Relaxed structures: HfZr2Mn3

In HfZr2Mn3, the spins of the Mn atoms were started parallel, alternating in sign from one plane of Mn to the next, or absent. Indices refer to the conventional cell of the ordered crystal (P-3m1). On the cubic axes of the simpler crystal in which Zr and Hf aren't told apart, (10-11) is of the type {111}. The atoms, the lattice and the sizes of the moments relaxed in each state.

HfZr2Mn3 (P-3m1), spins ferromagnetic, relaxed in r2SCAN (VASP):
{"group": "P-3m1", "cell": {"a": 4.704, "c": 11.549}, "sites": [["Hf", "2d", "1/3", "2/3", 0.167], ["Mn", "2c", 0, 0, 0.2481], ["Mn", "2d", "1/3", "2/3", 0.4154], ["Mn", "2d", "1/3", "2/3", 0.9183], ["Zr", "1a", 0, 0, 0], ["Zr", "1b", 0, 0, 0.5], ["Zr", "2d", "1/3", "2/3", 0.6696]]}

HfZr2Mn3 (P-3m1), spins ferromagnetic, relaxed in PBEsol (Quantum ESPRESSO):
{"group": "P-3m1", "cell": {"a": 4.445, "c": 10.878}, "sites": [["Hf", "2d", "1/3", "2/3", 0.166], ["Mn", "2c", 0, 0, 0.2492], ["Mn", "2d", "1/3", "2/3", 0.4163], ["Mn", "2d", "1/3", "2/3", 0.9171], ["Zr", "1a", 0, 0, 0], ["Zr", "1b", 0, 0, 0.5], ["Zr", "2d", "1/3", "2/3", 0.6686]]}

HfZr2Mn3 (P-3m1), no spin, relaxed in r2SCAN (VASP):
{"group": "P-3m1", "cell": {"a": 4.474, "c": 10.938}, "sites": [["Hf", "2d", "1/3", "2/3", 0.166], ["Mn", "2c", 0, 0, 0.2486], ["Mn", "2d", "1/3", "2/3", 0.4157], ["Mn", "2d", "1/3", "2/3", 0.9171], ["Zr", "1a", 0, 0, 0], ["Zr", "1b", 0, 0, 0.5], ["Zr", "2d", "1/3", "2/3", 0.6686]]}

HfZr2Mn3 (P-3m1), no spin, relaxed in PBEsol (Quantum ESPRESSO):
{"group": "P-3m1", "cell": {"a": 4.437, "c": 10.827}, "sites": [["Hf", "2d", "1/3", "2/3", 0.1662], ["Mn", "2c", 0, 0, 0.2491], ["Mn", "2d", "1/3", "2/3", 0.4162], ["Mn", "2d", "1/3", "2/3", 0.917], ["Zr", "1a", 0, 0, 0], ["Zr", "1b", 0, 0, 0.5], ["Zr", "2d", "1/3", "2/3", 0.6682]]}

HfZr2Mn3 (P-3m1), no spin, relaxed in MS0 (VASP):
{"group": "P-3m1", "cell": {"a": 4.47, "c": 10.913}, "sites": [["Hf", "2d", "1/3", "2/3", 0.1654], ["Mn", "2c", 0, 0, 0.2472], ["Mn", "2d", "1/3", "2/3", 0.4147], ["Mn", "2d", "1/3", "2/3", 0.9173], ["Zr", "1a", 0, 0, 0], ["Zr", "1b", 0, 0, 0.5], ["Zr", "2d", "1/3", "2/3", 0.6692]]}
